Orthorhombic Ba4HfZrTi2O12 from first principles

Ba4HfZrTi2O12 was built from Ba2HfTiO6 (Pmm2; itself made from BaTiO3 by substitution) by replacing 50% of the Hf by Zr in an ordered pattern.

Method
Structure relaxed by PBE in our DFT code. Also run on that structure: the hybrid HSE06 (VASP). Relaxed separately: the machine-learned potential MACE-MPA-0+D3(BJ).

Computing times, on virtual CPUs of a shared Intel Xeon (Granite Rapids) server
Method | k-points | One run
PBE (our DFT code) | 4×4×3 | 41 s on 1 CPU
TPSS (VASP) | 4×4×3 | not given
HSE06 (VASP) | 2×2×2 | not given
MACE-MPA-0+D3(BJ) | n/a | under 1 s on 1 CPU
One run is the wall time to compute the 20-atom cell from scratch, at fixed geometry with those k-points, plus any analysis of its bands, orbitals and charges, which differs between methods.

A machine-learned potential finds that this structure, once disturbed, distorts and gains at least 6 meV per atom.

Structure
The crystal is orthorhombic (Amm2). Its primitive cell in fractional coordinates:
a, b, c = 5.898, 5.898, 8.165 Å; α, β, γ = 90°, 90°, 88.96°
O 0.284 0.7849 0
O 0.7849 0.284 0
O 0.5291 0.5291 0.7387
O 0.0297 0.0297 0.7399
O 0.7855 0.7855 0
O 0.2841 0.2841 0
O 0.2834 0.7837 0.5
O 0.7837 0.2834 0.5
O 0.5291 0.5291 0.2613
O 0.0297 0.0297 0.2601
O 0.7705 0.7705 0.5
O 0.27 0.27 0.5
Ti 0.5552 0.5552 0.5
Ti 0.0547 0.0547 0.5
Ba 0.5426 0.043 0.7413
Ba 0.043 0.5426 0.7413
Ba 0.5426 0.043 0.2587
Ba 0.043 0.5426 0.2587
Zr 0.5376 0.5376 0
Hf 0.0374 0.0374 0

Stability
At 0 K, PBE finds it unstable, with imaginary vibration at the zone centre (down to 249i cm⁻¹).

Properties
Band gap (eV): PBE gives 2.42, HSE06 gives 3.87
Formation energy (eV/atom): PBE gives −3.196, MACE-MPA-0+D3(BJ) gives −3.423
Volume per atom (Å³): PBE gives 14.20, MACE-MPA-0+D3(BJ) gives 14.06
Harmonic-mean electron mass (m_e): PBE gives 0.783

In PBE the gap is direct in this ordered cell; the valence edge is mainly O p; the conduction edge is mainly Ti d.